Relaxed structures: VCr3

In VCr3, one V atom in 8 was replaced by Mn, Nb or Mo. All runs used one cell of 32 atoms, in which the atoms and the lattice relaxed.

VCr3 (P4/mmm), relaxed in r2SCAN:
{"group": "P4/mmm", "cell": {"a": 4.045, "c": 2.861}, "sites": [["Cr", "1c", 0.5, 0.5, 0], ["Cr", "2e", 0, 0.5, 0.5], ["V", "1a", 0, 0, 0]]}

VCr3 (P4/mmm), relaxed in PBEsol:
{"group": "P4/mmm", "cell": {"a": 4.022, "c": 2.845}, "sites": [["Cr", "1c", 0.5, 0.5, 0], ["Cr", "2e", 0, 0.5, 0.5], ["V", "1a", 0, 0, 0]]}

VCr3 (P4/mmm), relaxed in HSEsol:
{"group": "P4/mmm", "cell": {"a": 3.987, "c": 2.821}, "sites": [["Cr", "1c", 0.5, 0.5, 0], ["Cr", "2e", 0, 0.5, 0.5], ["V", "1a", 0, 0, 0]]}

VCr3 (P4/mmm), relaxed in HSE06:
{"group": "P4/mmm", "cell": {"a": 4.019, "c": 2.843}, "sites": [["Cr", "1c", 0.5, 0.5, 0], ["Cr", "2e", 0, 0.5, 0.5], ["V", "1a", 0, 0, 0]]}

Mn substituting for V in VCr3 (P4/mmm), 1 in 8, relaxed in r2SCAN:
{"group": "I4/mmm", "cell": {"a": 8.076, "c": 11.42}, "sites": [["Cr", "8f", 0.25, 0.25, 0.25], ["Cr", "8h", 0.2492, 0.2492, 0], ["Cr", "16n", 0, 0.2475, 0.1237], ["Cr", "16n", 0, 0.2508, 0.3745], ["Mn", "2a", 0, 0, 0], ["V", "2b", 0, 0, 0.5], ["V", "4c", 0, 0.5, 0], ["V", "4d", 0, 0.5, 0.25], ["V", "4e", 0, 0, 0.2494]]}

Mn substituting for V in VCr3 (P4/mmm), 1 in 8, relaxed in PBEsol:
{"group": "I4/mmm", "cell": {"a": 8.03, "c": 11.352}, "sites": [["Cr", "8f", 0.25, 0.25, 0.25], ["Cr", "8h", 0.249, 0.249, 0], ["Cr", "16n", 0, 0.2479, 0.124], ["Cr", "16n", 0, 0.2507, 0.3745], ["Mn", "2a", 0, 0, 0], ["V", "2b", 0, 0, 0.5], ["V", "4c", 0, 0.5, 0], ["V", "4d", 0, 0.5, 0.25], ["V", "4e", 0, 0, 0.2492]]}

Mn substituting for V in VCr3 (P4/mmm), 1 in 8, relaxed in HSEsol:
{"group": "I4/mmm", "cell": {"a": 7.96, "c": 11.252}, "sites": [["Cr", "8f", 0.25, 0.25, 0.25], ["Cr", "8h", 0.2491, 0.2491, 0], ["Cr", "16n", 0, 0.2469, 0.1234], ["Cr", "16n", 0, 0.251, 0.3744], ["Mn", "2a", 0, 0, 0], ["V", "2b", 0, 0, 0.5], ["V", "4c", 0, 0.5, 0], ["V", "4d", 0, 0.5, 0.25], ["V", "4e", 0, 0, 0.2495]]}

Mn substituting for V in VCr3 (P4/mmm), 1 in 8, relaxed in HSE06:
{"group": "I4/mmm", "cell": {"a": 8.025, "c": 11.344}, "sites": [["Cr", "8f", 0.25, 0.25, 0.25], ["Cr", "8h", 0.2492, 0.2492, 0], ["Cr", "16n", 0, 0.2468, 0.1233], ["Cr", "16n", 0, 0.251, 0.3744], ["Mn", "2a", 0, 0, 0], ["V", "2b", 0, 0, 0.5], ["V", "4c", 0, 0.5, 0], ["V", "4d", 0, 0.5, 0.25], ["V", "4e", 0, 0, 0.2497]]}

Nb substituting for V in VCr3 (P4/mmm), 1 in 8, relaxed in r2SCAN:
{"group": "I4/mmm", "cell": {"a": 8.127, "c": 11.504}, "sites": [["Cr", "8f", 0.25, 0.25, 0.25], ["Cr", "8h", 0.2472, 0.2472, 0.5], ["Cr", "16n", 0, 0.2493, 0.3755], ["Cr", "16n", 0, 0.254, 0.1272], ["Nb", "2a", 0, 0, 0], ["V", "2b", 0, 0, 0.5], ["V", "4c", 0, 0.5, 0], ["V", "4d", 0, 0.5, 0.25], ["V", "4e", 0, 0, 0.2524]]}

Nb substituting for V in VCr3 (P4/mmm), 1 in 8, relaxed in PBEsol:
{"group": "I4/mmm", "cell": {"a": 8.08, "c": 11.439}, "sites": [["Cr", "8f", 0.25, 0.25, 0.25], ["Cr", "8h", 0.2472, 0.2472, 0.5], ["Cr", "16n", 0, 0.2494, 0.3755], ["Cr", "16n", 0, 0.2539, 0.1272], ["Nb", "2a", 0, 0, 0], ["V", "2b", 0, 0, 0.5], ["V", "4c", 0, 0.5, 0], ["V", "4d", 0, 0.5, 0.25], ["V", "4e", 0, 0, 0.2525]]}

Nb substituting for V in VCr3 (P4/mmm), 1 in 8, relaxed in HSEsol:
{"group": "I4/mmm", "cell": {"a": 8.011, "c": 11.342}, "sites": [["Cr", "8f", 0.25, 0.25, 0.25], ["Cr", "8h", 0.2471, 0.2471, 0.5], ["Cr", "16n", 0, 0.2491, 0.3757], ["Cr", "16n", 0, 0.2543, 0.1275], ["Nb", "2a", 0, 0, 0], ["V", "2b", 0, 0, 0.5], ["V", "4c", 0, 0.5, 0], ["V", "4d", 0, 0.5, 0.25], ["V", "4e", 0, 0, 0.2525]]}

Nb substituting for V in VCr3 (P4/mmm), 1 in 8, relaxed in HSE06:
{"group": "I4/mmm", "cell": {"a": 8.077, "c": 11.433}, "sites": [["Cr", "8f", 0.25, 0.25, 0.25], ["Cr", "8h", 0.2472, 0.2472, 0.5], ["Cr", "16n", 0, 0.249, 0.3757], ["Cr", "16n", 0, 0.2543, 0.1275], ["Nb", "2a", 0, 0, 0], ["V", "2b", 0, 0, 0.5], ["V", "4c", 0, 0.5, 0], ["V", "4d", 0, 0.5, 0.25], ["V", "4e", 0, 0, 0.2524]]}

Mo substituting for V in VCr3 (P4/mmm), 1 in 8, relaxed in r2SCAN:
{"group": "I4/mmm", "cell": {"a": 8.115, "c": 11.476}, "sites": [["Cr", "8f", 0.25, 0.25, 0.25], ["Cr", "8h", 0.248, 0.248, 0.5], ["Cr", "16n", 0, 0.2499, 0.3752], ["Cr", "16n", 0, 0.2518, 0.1261], ["Mo", "2a", 0, 0, 0], ["V", "2b", 0, 0, 0.5], ["V", "4c", 0, 0.5, 0], ["V", "4d", 0, 0.5, 0.25], ["V", "4e", 0, 0, 0.2518]]}

Mo substituting for V in VCr3 (P4/mmm), 1 in 8, relaxed in PBEsol:
{"group": "I4/mmm", "cell": {"a": 8.068, "c": 11.411}, "sites": [["Cr", "8f", 0.25, 0.25, 0.25], ["Cr", "8h", 0.2481, 0.2481, 0.5], ["Cr", "16n", 0, 0.2499, 0.3752], ["Cr", "16n", 0, 0.2519, 0.1262], ["Mo", "2a", 0, 0, 0], ["V", "2b", 0, 0, 0.5], ["V", "4c", 0, 0.5, 0], ["V", "4d", 0, 0.5, 0.25], ["V", "4e", 0, 0, 0.2518]]}

Mo substituting for V in VCr3 (P4/mmm), 1 in 8, relaxed in HSEsol:
{"group": "I4/mmm", "cell": {"a": 7.999, "c": 11.314}, "sites": [["Cr", "8f", 0.25, 0.25, 0.25], ["Cr", "8h", 0.2479, 0.2479, 0.5], ["Cr", "16n", 0, 0.2498, 0.3753], ["Cr", "16n", 0, 0.2519, 0.1262], ["Mo", "2a", 0, 0, 0], ["V", "2b", 0, 0, 0.5], ["V", "4c", 0, 0.5, 0], ["V", "4d", 0, 0.5, 0.25], ["V", "4e", 0, 0, 0.2519]]}

Mo substituting for V in VCr3 (P4/mmm), 1 in 8, relaxed in HSE06:
{"group": "I4/mmm", "cell": {"a": 8.064, "c": 11.402}, "sites": [["Cr", "8f", 0.25, 0.25, 0.25], ["Cr", "8h", 0.248, 0.248, 0.5], ["Cr", "16n", 0, 0.2498, 0.3753], ["Cr", "16n", 0, 0.2518, 0.1261], ["Mo", "2a", 0, 0, 0], ["V", "2b", 0, 0, 0.5], ["V", "4c", 0, 0.5, 0], ["V", "4d", 0, 0.5, 0.25], ["V", "4e", 0, 0, 0.2519]]}
